Relaxed structures: Hf5C2N3

One point defect at a time was put into Hf5C2N3: C vacancy; Hf vacancy (next to 6 C); B interstitial. The perfect cell has 30 atoms. Its lattice was held, and the atoms relaxed.

Hf5C2N3 (C2/m), relaxed in PBEsol:
{"group": "C2/m", "cell": {"a": 5.575, "b": 3.219, "c": 13.238, "beta": 98.07}, "sites": [["C", "4i", 0.2013, 0.5, 0.1037], ["Hf", "2a", 0, 0, 0], ["Hf", "4i", 0.1, 0.5, 0.8002], ["Hf", "4i", 0.1989, 0, 0.5972], ["N", "2d", 0, 0.5, 0.5], ["N", "4i", 0.1015, 0, 0.3041]]}

A neutral C vacancy in Hf5C2N3 (C2/m), 30-atom cell, relaxed in PBEsol:
29
Lattice="4.8279 -2.7874 0 0 5.5748 0 -1.6093 0.9291 13.1069" pbc="T T T"
Hf 4.761 -2.749 0.035
Hf 3.283 0.038 0.036
Hf 1.608 2.713 0.036
C 3.223 -1.861 1.338
C 1.609 0.933 1.337
C -0.004 3.715 1.337
Hf 1.609 -0.929 2.595
Hf 0 1.857 2.645
Hf 3.219 1.859 2.645
N 0 0 3.996
N 3.215 -0.003 3.996
N 1.61 2.792 3.996
Hf 3.212 -1.855 5.27
Hf 1.609 0.921 5.272
Hf 0.007 3.721 5.272
N 1.601 -0.925 6.547
N -0.002 1.844 6.543
N 3.23 1.867 6.543
Hf 3.216 -0.002 7.832
Hf 1.61 2.791 7.832
Hf 0.002 -0.001 7.878
N 3.21 -1.853 9.139
N 1.617 0.935 9.14
N -0.001 3.707 9.14
Hf 1.68 -0.97 10.429
Hf 3.15 1.818 10.428
Hf 0.001 1.938 10.428
C 3.219 -0.001 11.754
C 1.61 2.788 11.754

A neutral Hf vacancy (next to 6 C) in Hf5C2N3 (C2/m), 30-atom cell, relaxed in PBEsol:
{"group": "C2/m", "cell": {"a": 5.575, "b": 9.656, "c": 13.238, "beta": 98.07}, "sites": [["C", "4i", 0.1873, 0.5, 0.1076], ["C", "8j", 0.21, 0.1743, 0.1076], ["Hf", "4g", 0, 0.3332, 0], ["Hf", "4i", 0.1105, 0.5, 0.8053], ["Hf", "4i", 0.2007, 0, 0.5993], ["Hf", "8j", 0.0972, 0.1623, 0.8051], ["Hf", "8j", 0.1989, 0.3332, 0.5984], ["N", "2d", 0, 0.5, 0.5], ["N", "4h", 0, 0.1657, 0.5], ["N", "4i", 0.1012, 0, 0.3049], ["N", "8j", 0.1025, 0.3335, 0.3071]]}

A neutral B interstitial in Hf5C2N3 (C2/m), 30-atom cell, relaxed in PBEsol:
31
Lattice="4.8279 -2.7874 0 0 5.5748 0 -1.6093 0.9291 13.1069" pbc="T T T"
B 3.22 1.858 1.03
C 1.785 1.03 1.337
C 4.654 1.03 1.336
C 3.219 3.514 1.337
Hf 1.61 -0.93 2.592
Hf 0.001 1.858 2.592
Hf 3.217 1.859 3.094
N 3.219 -0.062 4.033
N 0.054 0.031 4.033
N 1.553 2.82 4.032
Hf 3.218 -1.806 5.311
Hf 1.564 0.904 5.311
Hf 0.045 3.69 5.313
N 1.61 -0.928 6.59
N -0.001 1.857 6.59
N 3.218 1.859 6.583
Hf 0.012 0.007 7.82
Hf 3.218 -0.013 7.82
Hf 1.598 2.794 7.814
N 3.224 -1.856 9.072
N 1.61 0.923 9.072
N -0.008 3.721 9.072
Hf 0.011 1.864 10.429
Hf 3.208 1.864 10.417
Hf 1.61 4.634 10.429
C 0 0 11.66
C 3.218 0 11.66
C 1.61 2.787 11.653
Hf 1.611 0.845 12.957
Hf -1.535 0.97 12.957
Hf -0.072 3.758 12.959
